Relaxed structures: Ca2MnVO6

In Ca2MnVO6, every Ca atom was replaced by Mg or Sr. Each began in the structure of Ca2MnVO6, and the atoms and the lattice relaxed within its symmetry.

Sr2MnVO6 (P4/mmm), spin-polarized, unstable to distortion according to a learned potential, relaxed in PBE (VASP):
{"group": "P4/mmm", "cell": {"a": 3.88, "c": 7.638}, "sites": [["Mn", "1a", 0, 0, 0], ["O", "2e", 0, 0.5, 0.5], ["O", "2f", 0, 0.5, 0], ["O", "2g", 0, 0, 0.2532], ["Sr", "2h", 0.5, 0.5, 0.2412], ["V", "1b", 0, 0, 0.5]]}

Sr2MnVO6 (P4/mmm), held on the lattice of Ca2MnVO6, spin-polarized, relaxed in PBE (VASP):
{"group": "P4/mmm", "cell": {"a": 3.809, "c": 7.512}, "sites": [["Mn", "1a", 0, 0, 0], ["O", "2e", 0, 0.5, 0.5], ["O", "2f", 0, 0.5, 0], ["O", "2g", 0, 0, 0.2516], ["Sr", "2h", 0.5, 0.5, 0.2421], ["V", "1b", 0, 0, 0.5]]}
